Relaxed structures: SmAu2Si2

In SmAu2Si2, one Sm atom in 5 was replaced by Ca, Zr or La. All runs used one cell of 25 atoms, in which the atoms and the lattice relaxed.

Ca substituting for Sm in SmAu2Si2 (I4/mmm), 1 in 5, spin-polarized, relaxed in PBEsol (our DFT code):
{"group": "I4/m", "cell": {"a": 9.58, "c": 10.109}, "sites": [["Au", "4d", 0, 0.5, 0.25], ["Au", "16i", 0.0995, 0.1988, 0.2481], ["Ca", "2a", 0, 0, 0], ["Si", "4e", 0, 0, 0.3858], ["Si", "16i", 0.1008, 0.6986, 0.1146], ["Sm", "8h", 0.1003, 0.7001, 0.5]]}

Ca substituting for Sm in SmAu2Si2 (I4/mmm), 1 in 5, spin-polarized, relaxed in r2SCAN (VASP):
{"group": "I4/m", "cell": {"a": 9.689, "c": 10.151}, "sites": [["Au", "4d", 0, 0.5, 0.25], ["Au", "16i", 0.0995, 0.1984, 0.2483], ["Ca", "2a", 0, 0, 0], ["Si", "4e", 0, 0, 0.3861], ["Si", "16i", 0.1006, 0.699, 0.1145], ["Sm", "8h", 0.1002, 0.6998, 0.5]]}

Ca substituting for Sm in SmAu2Si2 (I4/mmm), 1 in 5, spin-polarized, relaxed in HSE06 (our DFT code):
{"group": "I4/m", "cell": {"a": 9.697, "c": 10.194}, "sites": [["Au", "4d", 0, 0.5, 0.25], ["Au", "16i", 0.0997, 0.1979, 0.2479], ["Ca", "2a", 0, 0, 0], ["Si", "4e", 0, 0, 0.3865], ["Si", "16i", 0.1004, 0.6987, 0.1143], ["Sm", "8h", 0.1001, 0.6998, 0.5]]}
